TaCoNiAl (R-3m)

This crystal was modelled from TaCo2Al (Fm-3m) by making a 2 + 2 superlattice of Co and Ni (111) planes.

How was it computed?
Our DFT code relaxed the cell in r2SCAN, with our DFT code's soft PAW datasets, plane waves to 500 eV, Gaussian smearing of 0.1 eV. That geometry also served for PBEsol+SOC (VASP). A copy was also relaxed with PBEsol (our DFT code).

Computing times, on virtual CPUs of a shared AMD EPYC server
Method | k-points | One run
r2SCAN (our DFT code) | 10×10×10 | 1.8 min on 2 CPUs
PBEsol (our DFT code) | 10×10×10 | 1.8 min on 1 CPU
PBEsol+SOC (VASP) | 10×10×10 | not given
PBEsol+DMFT (w2dynamics) | 10×10×10 | not given
One run is the wall time to compute the 8-atom cell from scratch, at fixed geometry with those k-points, plus any analysis of its bands, orbitals and charges, which differs between methods. DMFT's k-points and times are for primitive cells, which can have fewer atoms, and one run covers its bands and all the iterations of its loop.

r2SCAN tends to overstate a metal's moments. Bulk TaCoNiAl (2 + 2 superlattice) was computed with parallel spins. At its relaxed geometry under PBEsol, one antiparallel start ends within 15 meV per magnetic atom, so the true order is left open. That test may not hold for r2SCAN, which finds much larger moments.

What does the calculation predict?
Formation energy (eV/atom): r2SCAN gives −0.467, PBEsol gives −0.457
Spin moment per atom (μB): r2SCAN gives 0.34, PBEsol gives 0.11, PBEsol+SOC gives 0.12
Volume per atom (Å³): r2SCAN gives 13.09, PBEsol gives 12.83
Bulk modulus (GPa): r2SCAN gives 205, PBEsol gives 214

It has no band gap in r2SCAN, and the states at the Fermi level are mainly Ni d, Ta d and Co d. The force field EAM disagrees on the bulk modulus, giving 132 GPa. Dynamical mean-field theory (PBEsol+DMFT in w2dynamics; U = 7.3 eV and J = 0.88 eV on Co d; U = 8.5 eV and J = 0.93 eV on Ni d) describes the paramagnet at 600 K. Such results depend on U and J. The paramagnet is a Fermi liquid. It has a mass enhancement of 1.5 and no large unscreened d moment.

What is known of its stability?
At 0 K, PBEsol finds no imaginary vibration at the zone centre.

Where are the atoms?
Trigonal, R-3m (No. 166, hexagonal axes), with a = 4.191 Å, c = 20.656 Å
Al 6c (0, 0, 0.2499)
Ni 6c (0, 0, 0.1224)
Co 6c (0, 0, 0.3753)
Ta 3a (0, 0, 0), 3b (0, 0, 1/2)